Relaxed structures: Co8NiAg

Biaxial strain was applied to Co8NiAg in the (11-20) plane. Positive strain is tensile. The atoms and the rest of the lattice relaxed, so that the only stress is the imposed one.

Co8NiAg (P3m1), spin-polarized, relaxed in PBEsol (VASP):
{"group": "P3m1", "cell": {"a": 2.509, "c": 20.271}, "sites": [["Ag", "1c", "2/3", "1/3", 0.05], ["Co", "1a", 0, 0, 0.1656], ["Co", "1a", 0, 0, 0.3573], ["Co", "1a", 0, 0, 0.5502], ["Co", "1a", 0, 0, 0.9345], ["Co", "1c", "2/3", "1/3", 0.2596], ["Co", "1c", "2/3", "1/3", 0.4529], ["Co", "1c", "2/3", "1/3", 0.6456], ["Co", "1c", "2/3", "1/3", 0.8411], ["Ni", "1a", 0, 0, 0.7431]]}

Co8NiAg (P3m1), +1% biaxial strain in the (11-20) plane, spin-polarized, relaxed in PBEsol (VASP):
{"group": "Cm", "cell": {"a": 4.39, "b": 2.491, "c": 20.473, "beta": 90.0}, "sites": [["Ag", "2a", 0.163, 0.5, 0.9499], ["Co", "2a", 0.1642, 0.5, 0.7401], ["Co", "2a", 0.165, 0.5, 0.547], ["Co", "2a", 0.1656, 0.5, 0.1592], ["Co", "2a", 0.1661, 0.5, 0.3546], ["Co", "2a", 0.3342, 0, 0.8338], ["Co", "2a", 0.3348, 0, 0.0661], ["Co", "2a", 0.3356, 0, 0.6423], ["Co", "2a", 0.3357, 0, 0.4497], ["Ni", "2a", 0.3357, 0, 0.2571]]}

Co8NiAg (P3m1), +2% biaxial strain in the (11-20) plane, spin-polarized, relaxed in PBEsol (VASP):
{"group": "Cm", "cell": {"a": 4.433, "b": 2.475, "c": 20.676, "beta": 90.0}, "sites": [["Ag", "2a", 0.1606, 0.5, 0.9499], ["Co", "2a", 0.1619, 0.5, 0.7397], ["Co", "2a", 0.1633, 0.5, 0.5469], ["Co", "2a", 0.1646, 0.5, 0.1596], ["Co", "2a", 0.1655, 0.5, 0.3548], ["Co", "2a", 0.3352, 0, 0.8331], ["Co", "2a", 0.3361, 0, 0.0668], ["Co", "2a", 0.3377, 0, 0.4497], ["Co", "2a", 0.3377, 0, 0.642], ["Ni", "2a", 0.3374, 0, 0.2575]]}

Co8NiAg (P3m1), +3% biaxial strain in the (11-20) plane, spin-polarized, relaxed in PBEsol (VASP):
{"group": "Cm", "cell": {"a": 4.477, "b": 2.46, "c": 20.879, "beta": 90.0}, "sites": [["Ag", "2a", 0.1588, 0.5, 0.9499], ["Co", "2a", 0.1601, 0.5, 0.7391], ["Co", "2a", 0.1619, 0.5, 0.5468], ["Co", "2a", 0.1635, 0.5, 0.1601], ["Co", "2a", 0.165, 0.5, 0.3551], ["Co", "2a", 0.3363, 0, 0.8322], ["Co", "2a", 0.3369, 0, 0.0677], ["Co", "2a", 0.3395, 0, 0.4496], ["Co", "2a", 0.3396, 0, 0.6415], ["Ni", "2a", 0.3385, 0, 0.2579]]}

Co8NiAg (P3m1), +3% biaxial strain in the (11-20) plane, other dimensions held, spin-polarized, relaxed in PBEsol (VASP):
{"group": "Cm", "cell": {"a": 4.477, "b": 2.509, "c": 20.879, "beta": 90.0}, "sites": [["Ag", "2a", 0.1614, 0.5, 0.95], ["Co", "2a", 0.1624, 0.5, 0.739], ["Co", "2a", 0.1635, 0.5, 0.5468], ["Co", "2a", 0.1648, 0.5, 0.1603], ["Co", "2a", 0.1658, 0.5, 0.3552], ["Co", "2a", 0.3349, 0, 0.8318], ["Co", "2a", 0.3355, 0, 0.0681], ["Co", "2a", 0.3372, 0, 0.4495], ["Co", "2a", 0.3377, 0, 0.6413], ["Ni", "2a", 0.3368, 0, 0.2581]]}
